Computed properties of Pt3NbS4Se4 (P3m1)

This crystal was built from Mo3ReS4Se4 (P3m1; itself made from MoS2 by substitution) by replacing Re by Nb, then replacing Mo by Pt.

PBE+D3(BJ): plane-wave DFT (VASP), gave the structure

Computing times, on virtual CPUs of a shared server
Method | k-points | One run
PBE+D3(BJ) (VASP) | 11×11×1 | 3.6 min on 1 CPU
r2SCAN (VASP) | 11×11×1 | 42 min on 1 CPU
One run is the wall time to compute the 12-atom cell from scratch, at fixed geometry with those k-points, plus any analysis of its bands, orbitals and charges, which differs between methods.

A machine-learned potential finds that this structure, once disturbed, distorts and gains at least 83 meV per atom. The density of states is a broadened average over interpolated bands, and can be 20% or more from the value at the Fermi level itself. The formation energy's elemental references include the S8 molecule.

The crystal is trigonal (P3m1). Its primitive cell in POSCAR format:
Pt3NbS4Se4
1.0
1.7168 2.9736 0
-3.4336 0 0
0 0 22.336
S Se Pt Nb
4 4 3 1
Direct
0 0 0.3023
0.3333 0.6667 0.1949
0.3333 0.6667 0.6914
0.3333 0.6667 0.5562
0 0 0.4366
0.3333 0.6667 0.0594
0 0 0.8088
0 0 0.9515
0 0 0.132
0.3333 0.6667 0.3633
0.3333 0.6667 0.8802
0 0 0.6236

Property | PBE+D3(BJ)
Formation energy (eV/atom) | −0.238
Volume per atom (Å³) | 19.00
Density of states within 0.4 eV of E_F (states/eV per atom) | 0.59

It has no band gap in PBE+D3(BJ), and the states at the Fermi level are mainly Pt d, Se p and Nb d. The tight-binding model GFN1-xTB has no result, as its cell changes shape by over a third as it relaxes.